Crystal record: Mg4SSeTe2 (Pm)

Mg4SSeTe2 was modelled from Cd4SSeTe2 (Pm; itself made from Cd2SeTe by substitution) by replacing Cd by Mg.

How was it computed?
PBEsol: plane-wave DFT (VASP), gave the structure
PET-OMat-S+D3(BJ): machine-learned potential, relaxed for itself

Computing times, on virtual CPUs of a shared server
Method | k-points | One run
PBEsol (VASP) | 4×6×4 | 78 s on 1 CPU
PET-OMat-S+D3(BJ) | n/a | under 1 s on 1 CPU
One run is the wall time to compute the 8-atom cell from scratch, at fixed geometry with those k-points, plus any analysis of its bands, orbitals and charges, which differs between methods.

Spin-orbit coupling is left out of the properties listed below, though the crystal holds Te. The formation energy's elemental references include the S8 molecule.

What does the calculation predict?
Band gap (eV): PBEsol gives 1.56
Formation energy (eV/atom): PBEsol gives −1.031, PET-OMat-S+D3(BJ) gives −1.048
Volume per atom (Å³): PBEsol gives 28.52, PET-OMat-S+D3(BJ) gives 28.16
Bulk modulus (GPa): PET-OMat-S+D3(BJ) gives 43
Harmonic-mean electron mass (m_e): PBEsol gives 0.212

In PBEsol the gap is direct; the valence edge is mainly Te p. Local-orbital PBE+D3(BJ) in the program CP2K has no result, as it failed a test of convergence.

What is known of its stability?
At 0 K, PET-OMat-S+D3(BJ) finds no imaginary vibration in a supercell of 32 atoms.

Where are the atoms?
Monoclinic, Pm (No. 6), with a = 7.014 Å, b = 4.332 Å, c = 7.509 Å, β = 90.0°
S 1b (0.883, 1/2, 0.834)
Se 1a (0.883, 0, 0.332)
Mg 1b (0.534, 1/2, 0.834), 1a (0.973, 0, 0.990), 1a (0.517, 0, 0.333), 1b (0.972, 1/2, 0.510)
Te 1a (0.372, 0, 0.996), 1b (0.370, 1/2, 0.504)